Relaxed structures: Sc4InAl

In Sc4InAl, every Sc atom was replaced by Y, Zr or Hf. Each began in the structure of Sc4InAl, and the atoms and the lattice relaxed within its symmetry.

Sc4InAl (P-6m2), relaxed in LDA (VASP):
{"group": "P-6m2", "cell": {"a": 4.866, "c": 6.072}, "sites": [["Al", "1e", "2/3", "1/3", 0], ["In", "1b", 0, 0, 0.5], ["Sc", "1a", 0, 0, 0], ["Sc", "1f", "2/3", "1/3", 0.5], ["Sc", "2h", "1/3", "2/3", 0.2441]]}

Sc4InAl (P-6m2), relaxed in TM (VASP):
{"group": "P-6m2", "cell": {"a": 4.945, "c": 6.186}, "sites": [["Al", "1e", "2/3", "1/3", 0], ["In", "1b", 0, 0, 0.5], ["Sc", "1a", 0, 0, 0], ["Sc", "1f", "2/3", "1/3", 0.5], ["Sc", "2h", "1/3", "2/3", 0.2452]]}

Sc4InAl (P-6m2), relaxed in HSE12 (our DFT code):
{"group": "P-6m2", "cell": {"a": 4.96, "c": 6.253}, "sites": [["Al", "1a", 0, 0, 0], ["In", "1d", "1/3", "2/3", 0.5], ["Sc", "1b", 0, 0, 0.5], ["Sc", "1c", "1/3", "2/3", 0], ["Sc", "2i", "2/3", "1/3", 0.2426]]}

Y4InAl (P-6m2), unstable to distortion according to a learned potential, relaxed in PBEsol (our DFT code):
{"group": "P-6m2", "cell": {"a": 5.261, "c": 6.626}, "sites": [["Al", "1e", "2/3", "1/3", 0], ["In", "1b", 0, 0, 0.5], ["Y", "1a", 0, 0, 0], ["Y", "1f", "2/3", "1/3", 0.5], ["Y", "2h", "1/3", "2/3", 0.2458]]}

Y4InAl (P-6m2), unstable to distortion according to a learned potential, relaxed in LDA (VASP):
{"group": "P-6m2", "cell": {"a": 5.205, "c": 6.536}, "sites": [["Al", "1a", 0, 0, 0], ["In", "1d", "1/3", "2/3", 0.5], ["Y", "1b", 0, 0, 0.5], ["Y", "1c", "1/3", "2/3", 0], ["Y", "2i", "2/3", "1/3", 0.2456]]}

Y4InAl (P-6m2), unstable to distortion according to a learned potential, relaxed in r2SCAN+SOC (our DFT code):
{"group": "P-6m2", "cell": {"a": 5.319, "c": 6.748}, "sites": [["Al", "1e", "2/3", "1/3", 0], ["In", "1b", 0, 0, 0.5], ["Y", "1a", 0, 0, 0], ["Y", "1f", "2/3", "1/3", 0.5], ["Y", "2h", "1/3", "2/3", 0.2453]]}

Y4InAl (P-6m2), unstable to distortion according to a learned potential, relaxed in TM (VASP):
{"group": "P-6m2", "cell": {"a": 5.289, "c": 6.667}, "sites": [["Al", "1a", 0, 0, 0], ["In", "1d", "1/3", "2/3", 0.5], ["Y", "1b", 0, 0, 0.5], ["Y", "1c", "1/3", "2/3", 0], ["Y", "2i", "2/3", "1/3", 0.2465]]}

Y4InAl (P-6m2), unstable to distortion according to a learned potential, relaxed in HSE06 (our DFT code):
{"group": "P-6m2", "cell": {"a": 5.317, "c": 6.781}, "sites": [["Al", "1a", 0, 0, 0], ["In", "1d", "1/3", "2/3", 0.5], ["Y", "1b", 0, 0, 0.5], ["Y", "1c", "1/3", "2/3", 0], ["Y", "2i", "2/3", "1/3", 0.2454]]}

Y4InAl (P-6m2), unstable to distortion according to a learned potential, relaxed in HSE12 (our DFT code):
{"group": "P-6m2", "cell": {"a": 5.312, "c": 6.788}, "sites": [["Al", "1a", 0, 0, 0], ["In", "1d", "1/3", "2/3", 0.5], ["Y", "1b", 0, 0, 0.5], ["Y", "1c", "1/3", "2/3", 0], ["Y", "2i", "2/3", "1/3", 0.2454]]}

Zr4InAl (P-6m2), relaxed in LDA (VASP):
{"group": "P-6m2", "cell": {"a": 4.904, "c": 5.858}, "sites": [["Al", "1e", "2/3", "1/3", 0], ["In", "1b", 0, 0, 0.5], ["Zr", "1a", 0, 0, 0], ["Zr", "1f", "2/3", "1/3", 0.5], ["Zr", "2h", "1/3", "2/3", 0.2418]]}

Zr4InAl (P-6m2), relaxed in r2SCAN+SOC (our DFT code):
{"group": "P-6m2", "cell": {"a": 4.982, "c": 5.996}, "sites": [["Al", "1e", "2/3", "1/3", 0], ["In", "1b", 0, 0, 0.5], ["Zr", "1a", 0, 0, 0], ["Zr", "1f", "2/3", "1/3", 0.5], ["Zr", "2h", "1/3", "2/3", 0.2403]]}

Zr4InAl (P-6m2), relaxed in TM (VASP):
{"group": "P-6m2", "cell": {"a": 4.958, "c": 5.964}, "sites": [["Al", "1a", 0, 0, 0], ["In", "1d", "1/3", "2/3", 0.5], ["Zr", "1b", 0, 0, 0.5], ["Zr", "1c", "1/3", "2/3", 0], ["Zr", "2i", "2/3", "1/3", 0.2436]]}

Zr4InAl (P-6m2), relaxed in HSE06 (our DFT code):
{"group": "P-6m2", "cell": {"a": 4.97, "c": 6.005}, "sites": [["Al", "1e", "2/3", "1/3", 0], ["In", "1b", 0, 0, 0.5], ["Zr", "1a", 0, 0, 0], ["Zr", "1f", "2/3", "1/3", 0.5], ["Zr", "2h", "1/3", "2/3", 0.2371]]}

Zr4InAl (P-6m2), relaxed in HSE12 (our DFT code):
{"group": "P-6m2", "cell": {"a": 4.964, "c": 6.016}, "sites": [["Al", "1a", 0, 0, 0], ["In", "1d", "1/3", "2/3", 0.5], ["Zr", "1b", 0, 0, 0.5], ["Zr", "1c", "1/3", "2/3", 0], ["Zr", "2i", "2/3", "1/3", 0.2361]]}

Hf4InAl (P-6m2), relaxed in LDA (VASP):
{"group": "P-6m2", "cell": {"a": 4.831, "c": 5.811}, "sites": [["Al", "1a", 0, 0, 0], ["Hf", "1b", 0, 0, 0.5], ["Hf", "1c", "1/3", "2/3", 0], ["Hf", "2i", "2/3", "1/3", 0.2438], ["In", "1d", "1/3", "2/3", 0.5]]}

Hf4InAl (P-6m2), relaxed in r2SCAN+SOC (our DFT code):
{"group": "P-6m2", "cell": {"a": 4.904, "c": 5.942}, "sites": [["Al", "1e", "2/3", "1/3", 0], ["Hf", "1a", 0, 0, 0], ["Hf", "1f", "2/3", "1/3", 0.5], ["Hf", "2h", "1/3", "2/3", 0.243], ["In", "1b", 0, 0, 0.5]]}

Hf4InAl (P-6m2), relaxed in TM (VASP):
{"group": "P-6m2", "cell": {"a": 4.878, "c": 5.901}, "sites": [["Al", "1e", "2/3", "1/3", 0], ["Hf", "1a", 0, 0, 0], ["Hf", "1f", "2/3", "1/3", 0.5], ["Hf", "2h", "1/3", "2/3", 0.2447], ["In", "1b", 0, 0, 0.5]]}

Hf4InAl (P-6m2), relaxed in HSE06 (our DFT code):
{"group": "P-6m2", "cell": {"a": 4.915, "c": 5.993}, "sites": [["Al", "1e", "2/3", "1/3", 0], ["Hf", "1a", 0, 0, 0], ["Hf", "1f", "2/3", "1/3", 0.5], ["Hf", "2h", "1/3", "2/3", 0.2406], ["In", "1b", 0, 0, 0.5]]}

Hf4InAl (P-6m2), relaxed in HSE12 (our DFT code):
{"group": "P-6m2", "cell": {"a": 4.912, "c": 5.997}, "sites": [["Al", "1a", 0, 0, 0], ["Hf", "1b", 0, 0, 0.5], ["Hf", "1c", "1/3", "2/3", 0], ["Hf", "2i", "2/3", "1/3", 0.2395], ["In", "1d", "1/3", "2/3", 0.5]]}

Y4InAl (P-6m2), held on the lattice of Sc4InAl, relaxed in r2SCAN (our DFT code):
{"group": "P-6m2", "cell": {"a": 4.963, "c": 6.236}, "sites": [["Al", "1e", "2/3", "1/3", 0], ["In", "1b", 0, 0, 0.5], ["Y", "1a", 0, 0, 0], ["Y", "1f", "2/3", "1/3", 0.5], ["Y", "2h", "1/3", "2/3", 0.2449]]}

Y4InAl (started in P-6m2), held on the lattice of Sc4InAl, relaxed in PBEsol (our DFT code):
{"group": "Amm2", "cell": {"a": 6.154, "b": 4.921, "c": 8.522}, "sites": [["Al", "2a", 0, 0, 0.6667], ["In", "2b", 0.5, 0, 0], ["Y", "2a", 0, 0, 0], ["Y", "2b", 0.5, 0, 0.6667], ["Y", "4c", 0.2451, 0, 0.3333]]}

Y4InAl (P-6m2), held on the lattice of Sc4InAl, relaxed in LDA (VASP):
{"group": "P-6m2", "cell": {"a": 4.867, "c": 6.072}, "sites": [["Al", "1e", "2/3", "1/3", 0], ["In", "1b", 0, 0, 0.5], ["Y", "1a", 0, 0, 0], ["Y", "1f", "2/3", "1/3", 0.5], ["Y", "2h", "1/3", "2/3", 0.2447]]}

Y4InAl (P-6m2), held on the lattice of Sc4InAl, relaxed in r2SCAN+SOC (our DFT code):
{"group": "P-6m2", "cell": {"a": 4.962, "c": 6.237}, "sites": [["Al", "1e", "2/3", "1/3", 0], ["In", "1b", 0, 0, 0.5], ["Y", "1a", 0, 0, 0], ["Y", "1f", "2/3", "1/3", 0.5], ["Y", "2h", "1/3", "2/3", 0.2448]]}

Y4InAl (P-6m2), held on the lattice of Sc4InAl, relaxed in TM (VASP):
{"group": "P-6m2", "cell": {"a": 4.944, "c": 6.186}, "sites": [["Al", "1e", "2/3", "1/3", 0], ["In", "1b", 0, 0, 0.5], ["Y", "1a", 0, 0, 0], ["Y", "1f", "2/3", "1/3", 0.5], ["Y", "2h", "1/3", "2/3", 0.2458]]}

Y4InAl (P-6m2), held on the lattice of Sc4InAl, relaxed in HSE06 (our DFT code):
{"group": "P-6m2", "cell": {"a": 4.965, "c": 6.254}, "sites": [["Al", "1e", "2/3", "1/3", 0], ["In", "1b", 0, 0, 0.5], ["Y", "1a", 0, 0, 0], ["Y", "1f", "2/3", "1/3", 0.5], ["Y", "2h", "1/3", "2/3", 0.2452]]}

Y4InAl (P-6m2), held on the lattice of Sc4InAl, relaxed in HSE12 (our DFT code):
{"group": "P-6m2", "cell": {"a": 4.96, "c": 6.254}, "sites": [["Al", "1a", 0, 0, 0], ["In", "1d", "1/3", "2/3", 0.5], ["Y", "1b", 0, 0, 0.5], ["Y", "1c", "1/3", "2/3", 0], ["Y", "2i", "2/3", "1/3", 0.2453]]}
